Relaxed structures: NbRhCu4

In NbRhCu4, every Nb atom was replaced by Ti, Mo or Ta. Each began in the structure of NbRhCu4, and the atoms and the lattice relaxed within its symmetry.

NbRhCu4 (F-43m), relaxed in PBEsol (VASP):
{"group": "F-43m", "cell": {"a": 6.695}, "sites": [["Cu", "16e", 0.1246, 0.1246, 0.6246], ["Nb", "4a", 0, 0, 0], ["Rh", "4c", 0.25, 0.25, 0.25]]}

NbRhCu4 (F-43m), relaxed in r2SCAN-L (VASP):
{"group": "F-43m", "cell": {"a": 6.765}, "sites": [["Cu", "16e", 0.1246, 0.1246, 0.6246], ["Nb", "4a", 0, 0, 0], ["Rh", "4c", 0.25, 0.25, 0.25]]}

TiRhCu4 (F-43m), relaxed in r2SCAN-L (VASP):
{"group": "F-43m", "cell": {"a": 6.737}, "sites": [["Cu", "16e", 0.1249, 0.1249, 0.6249], ["Rh", "4c", 0.25, 0.25, 0.25], ["Ti", "4a", 0, 0, 0]]}

MoRhCu4 (F-43m), relaxed in PBEsol (VASP):
{"group": "F-43m", "cell": {"a": 6.642}, "sites": [["Cu", "16e", 0.1249, 0.1249, 0.6249], ["Mo", "4a", 0, 0, 0], ["Rh", "4c", 0.25, 0.25, 0.25]]}

MoRhCu4 (F-43m), relaxed in r2SCAN-L (VASP):
{"group": "F-43m", "cell": {"a": 6.712}, "sites": [["Cu", "16e", 0.1248, 0.1248, 0.6248], ["Mo", "4a", 0, 0, 0], ["Rh", "4c", 0.25, 0.25, 0.25]]}

TaRhCu4 (F-43m), relaxed in r2SCAN-L (VASP):
{"group": "F-43m", "cell": {"a": 6.749}, "sites": [["Cu", "16e", 0.1247, 0.1247, 0.6247], ["Rh", "4c", 0.25, 0.25, 0.25], ["Ta", "4a", 0, 0, 0]]}
